Computed properties of MoVN2 (P-6)

MoVN2 was built from TaVN2 (P-6; itself made from TaN by substitution) by replacing Ta by Mo.

How was it computed?
VASP relaxed the cell in r2SCAN, with PBE PAW potentials (N, V_sv, Mo_sv), a 520 eV cutoff, Gaussian smearing of 0.1 eV. A copy was also relaxed with PBEsol (VASP), the machine-learned potential MACE-MPA-0 and TPSS (VASP).

Computing times, on virtual CPUs of a shared Intel Xeon server
Method | k-points | One run
r2SCAN (VASP) | 7×7×5 | 4.7 min on 1 CPU
PBEsol (VASP) | 7×7×5 | 1.9 min on 1 CPU
TPSS (VASP) | 7×7×5 | 2.4 min on 2 CPUs
MACE-MPA-0 | n/a | under 1 s on 1 CPU
One run is the wall time to compute the 12-atom cell from scratch, at fixed geometry with those k-points, plus any analysis of its bands, orbitals and charges, which differs between methods.

The density of states is a broadened average over interpolated bands, and can be 20% or more from the value at the Fermi level itself.

What does the calculation predict?
Property | r2SCAN | PBEsol | MACE-MPA-0 | TPSS
Formation energy (eV/atom) | −0.828 | −0.864 | −0.537 | −0.658
Volume per atom (Å³) | 9.97 | 9.76 | 9.94 | 10.05
Density of states within 0.4 eV of E_F (states/eV per atom) | 0.64 | 0.67 | n/a | 0.67

It has no band gap in r2SCAN, and the states at the Fermi level are mainly V d and Mo d.

What is known of its stability?
At 0 K, MACE-MPA-0 finds it unstable against strain.

Where are the atoms?
The crystal is hexagonal (P-6). Its primitive cell in fractional coordinates:
a, b, c = 5.028, 5.028, 5.463 Å; α, β, γ = 90°, 90°, 120°
N 0.3938 0.004 0.7543
N 0.6101 0.6062 0.7543
N 0.996 0.3899 0.7543
N 0.3938 0.004 0.2457
N 0.6101 0.6062 0.2457
N 0.996 0.3899 0.2457
V 0.3333 0.6667 0
V 0.6667 0.3333 0
V 0.6667 0.3333 0.5
Mo 0 0 0.7632
Mo 0 0 0.2368
Mo 0.3333 0.6667 0.5